Crystal record: Ba2Au4GaGe3 (P-4m2)

The starting structure is a calculated one from the Alexandria database (agm004510775).

Method
The geometry is from PBEsol (VASP, 520 eV cutoff) under symmetry constraints. Values from the machine-learned potential MACE-MPA-0 and r2SCAN (VASP) follow a separate relaxation.

Computing times, on virtual CPUs of a shared Intel Xeon server
Method | k-points | One run
PBEsol (VASP) | 7×7×3 | 86 s on 4 CPUs
MS-B86bl (VASP) | 7×7×3 | 8.7 min on 1 CPU
r2SCAN (VASP) | 7×7×3 | 88 s on 12 CPUs
MACE-MPA-0 | n/a | under 1 s on 1 CPU
One run is the wall time to compute the 10-atom cell from scratch, at fixed geometry with those k-points, plus any analysis of its bands, orbitals and charges, which differs between methods.

The density of states is a broadened average over interpolated bands, and can be 20% or more from the value at the Fermi level itself.

Structure
The crystal is tetragonal, P-4m2 (No. 115), with a = 4.573 Å, c = 10.518 Å. Its sites are Ga 1c (1/2, 1/2, 1/2); Ge 1d (0, 0, 1/2), 2g (1/2, 0, 0.1266); Ba 2g (0, 1/2, 0.2490); Au 1a (0, 0, 0), 1b (1/2, 1/2, 0), 2g (1/2, 0, 0.3747).

Properties
Property | PBEsol | MACE-MPA-0 | r2SCAN
Formation energy (eV/atom) | −0.568 | −0.531 | −0.564
Volume per atom (Å³) | 21.99 | 23.54 | 22.68
Bulk modulus (GPa) | n/a | 66 | n/a
Density of states at E_F (states/eV per atom) | 0.48 | n/a | 0.46

It has no band gap in PBEsol.

Stability
At 0 K, MACE-MPA-0 finds no imaginary vibration in a supercell of 40 atoms.